Relaxed structures: Ca8BiSb5

One point defect at a time was put into Ca8BiSb5: Bi-on-Ca antisite (site 2 of 2); Ca interstitial. The perfect cell has 28 atoms. Its lattice was held, and the atoms relaxed.

Ca8BiSb5 (I-4), relaxed in r2SCAN:
{"group": "I-4", "cell": {"a": 9.512, "c": 9.477}, "sites": [["Bi", "2a", 0, 0, 0], ["Ca", "8g", 0.074, 0.1788, 0.3052], ["Ca", "8g", 0.0749, 0.3282, 0.9495], ["Sb", "2c", 0, 0.5, 0.25], ["Sb", "8g", 0.1269, 0.2507, 0.6275]]}

Ca8BiSb5 (I-4), relaxed in PBEsol:
{"group": "I-4", "cell": {"a": 9.395, "c": 9.365}, "sites": [["Bi", "2a", 0, 0, 0], ["Ca", "8g", 0.0745, 0.1783, 0.3051], ["Ca", "8g", 0.0753, 0.3287, 0.9501], ["Sb", "2c", 0, 0.5, 0.25], ["Sb", "8g", 0.1269, 0.2507, 0.6278]]}

A neutral Bi-on-Ca antisite (site 2 of 2) in Ca8BiSb5 (I-4), 28-atom cell, relaxed in r2SCAN:
28
Lattice="0 0 9.4769 -9.512 0 0 0 -9.512 0" pbc="T T T"
Ca -8.813 -6.379 0.487
Ca -0.69 -3.113 0.475
Sb -2.386 -5.902 1.241
Sb -7.128 -3.52 1.197
Ca -5.466 -6.451 1.854
Ca -4.057 -3.06 1.871
Sb -4.788 -9.511 2.426
Ca -1.731 -8.795 2.803
Ca -7.851 -0.705 2.9
Sb -8.341 -7.136 3.522
Sb -1.205 -2.367 3.511
Ca -7.862 -4.058 4.244
Ca -1.643 -5.453 4.294
Bi -4.753 -4.765 4.768
Ca -5.487 -7.865 5.223
Ca -4.04 -1.661 5.222
Sb -2.389 -8.375 5.955
Sb -7.106 -1.193 5.963
Ca -8.814 -7.818 6.563
Ca -0.671 -1.728 6.554
Sb -0.02 -4.781 7.115
Ca -6.469 -4.009 7.626
Ca -3.08 -5.559 7.664
Sb -6.025 -7.097 8.274
Sb -3.484 -2.361 8.275
Bi -3.076 -8.833 8.98
Ca -6.278 -0.668 9.01
Bi 0 -0.004 9.399

A neutral Bi-on-Ca antisite (site 2 of 2) in Ca8BiSb5 (I-4), 28-atom cell, relaxed in PBEsol:
28
Lattice="0 0 9.3646 -9.3951 0 0 0 -9.3951 0" pbc="T T T"
Ca -8.701 -6.305 0.478
Ca -0.683 -3.081 0.457
Sb -2.357 -5.836 1.226
Sb -7.042 -3.485 1.182
Ca -5.409 -6.362 1.838
Ca -4.007 -3.025 1.841
Sb -4.727 -9.393 2.392
Ca -1.696 -8.694 2.788
Ca -7.759 -0.704 2.846
Sb -8.228 -7.051 3.478
Sb -1.193 -2.358 3.462
Ca -1.613 -5.41 4.249
Ca -7.77 -4.004 4.201
Bi -4.69 -4.705 4.704
Ca -5.413 -7.77 5.156
Ca -3.98 -1.637 5.156
Sb -2.357 -8.27 5.892
Sb -7.014 -1.179 5.875
Ca -8.7 -7.736 6.484
Ca -0.666 -1.706 6.476
Sb 0 -4.728 7.031
Ca -6.365 -3.955 7.532
Ca -3.033 -5.472 7.562
Sb -5.945 -7.013 8.175
Sb -3.442 -2.326 8.173
Bi -3.111 -8.649 8.947
Ca -6.222 -0.673 8.896
Bi -0.014 -0.005 9.29

A neutral Ca interstitial in Ca8BiSb5 (I-4), 28-atom cell, relaxed in r2SCAN:
29
Lattice="0 0 9.4769 -9.512 0 0 0 -9.512 0" pbc="T T T"
Ca -9.002 -6.1 0.382
Ca -0.732 -2.996 0.484
Ca -7.125 -8.331 1.186
Sb -2.365 -5.85 1.198
Sb -7.134 -3.559 1.194
Ca -5.246 -6.11 1.948
Ca -4.027 -2.947 1.864
Sb -4.737 -9.469 2.426
Ca -1.672 -8.791 2.883
Ca -7.944 -1.027 3.074
Sb -1.247 -2.378 3.545
Sb -8.38 -7.176 3.564
Ca -1.683 -5.439 4.263
Ca -7.865 -4.172 4.272
Bi -4.753 -4.749 4.797
Ca -5.482 -7.88 5.195
Ca -4.029 -1.656 5.258
Sb -2.398 -8.302 5.936
Sb -7.123 -1.315 5.931
Ca -8.822 -7.827 6.62
Ca -0.704 -1.719 6.566
Sb -0.004 -4.756 7.057
Ca -3.032 -5.436 7.617
Ca -6.453 -4.177 7.598
Sb -5.901 -7.177 8.264
Sb -3.5 -2.376 8.28
Ca -6.291 -1.034 8.79
Ca -3.14 -8.784 8.996
Bi -0.04 -9.482 9.401

A neutral Ca interstitial in Ca8BiSb5 (I-4), 28-atom cell, relaxed in PBEsol:
29
Lattice="0 0 9.3646 -9.3951 0 0 0 -9.3951 0" pbc="T T T"
Ca -8.882 -6.032 0.378
Ca -0.722 -2.971 0.471
Ca -7.036 -8.231 1.171
Sb -2.335 -5.784 1.187
Sb -7.048 -3.512 1.181
Ca -3.979 -2.919 1.845
Ca -5.19 -6.042 1.924
Sb -4.669 -9.354 2.404
Ca -1.644 -8.684 2.845
Ca -7.846 -1.004 3.033
Sb -8.28 -7.083 3.527
Sb -1.234 -2.357 3.499
Ca -1.661 -5.382 4.218
Ca -7.777 -4.109 4.221
Bi -4.696 -4.683 4.741
Ca -5.418 -7.782 5.127
Ca -3.978 -1.627 5.194
Sb -2.365 -8.202 5.869
Sb -7.038 -1.294 5.863
Ca -8.703 -7.732 6.546
Ca -0.702 -1.689 6.483
Sb -0.003 -4.692 6.973
Ca -2.995 -5.38 7.526
Ca -6.368 -4.115 7.512
Sb -5.823 -7.087 8.156
Sb -3.457 -2.354 8.18
Ca -6.214 -1.013 8.692
Ca -3.11 -8.678 8.897
Bi -0.05 -9.369 9.285
